Relaxed structures: Ge4STe3

The amount of As in Ge4STe3 was varied, by putting it in place of one Te atom (site 2 of 3) in cells of 32 and 16 atoms. In each cell the atoms and the lattice relaxed.

As substituting for Te (site 2 of 3) in Ge4STe3 (Pm), 8.33% As, relaxed in PBEsol (GPAW):
32
Lattice="-0.5107 0 -8.3045 0.2553 8.0663 4.1523 11.3808 0 -4.2241" pbc="T T T"
Te 9.529 0 -11.313
Ge 9.378 1.945 -9.207
S 6.933 2.018 -9.077
Ge 6.844 4.036 -7.605
Ge 6.911 0 -7.496
Ge 0.929 0 -7.323
Te 4.046 0 -7.331
Te 4.02 4.032 -7.337
As 9.729 0 -7.207
Te 9.788 4.09 -7.165
Ge 9.603 1.898 -5.356
Ge 3.975 2.005 -5.332
Ge 3.973 6.06 -5.342
Te 1.216 6.056 -5.166
Te 1.211 2.013 -5.147
S 7.15 1.984 -5.058
Ge 9.633 6.121 -5.055
S 7.189 6.048 -4.924
Ge 7.058 0 -3.489
Ge 7.099 4.03 -3.453
Ge 0.933 0 -3.162
Te 4.242 0 -3.196
Ge 1.18 4.05 -3.179
Te 4.276 4.034 -3.185
Te 10.043 3.976 -3.013
Ge 4.228 2.007 -1.189
Ge 4.23 6.061 -1.179
Ge 9.859 6.168 -1.203
Te 1.471 2.01 -1.013
Te 1.467 6.053 -0.995
S 7.406 6.082 -0.906
Ge 1.436 4.016 0.973

As substituting for Te (site 2 of 3) in Ge4STe3 (Pm), 16.7% As, relaxed in PBEsol (GPAW):
16
Lattice="0.2732 4.0298 4.1778 -0.2732 4.0298 -4.1778 -11.063 0 4.1739" pbc="T T T"
Te -1.599 4.03 -2.969
Ge -1.705 1.84 -1.184
Ge -1.705 6.219 -1.184
Ge -4.019 4.03 0.711
Ge -9.86 4.03 0.987
Te -6.872 4.03 1.106
As -1.386 4.03 1.191
Ge -6.864 2.017 3.057
Ge -6.864 6.043 3.057
Te -9.664 2.033 3.252
Te -9.664 6.027 3.252
S -3.886 2.043 3.364
S -3.886 6.017 3.364
Ge -3.936 4.03 4.932
Ge -9.848 4.03 5.169
Te -6.746 4.03 5.287
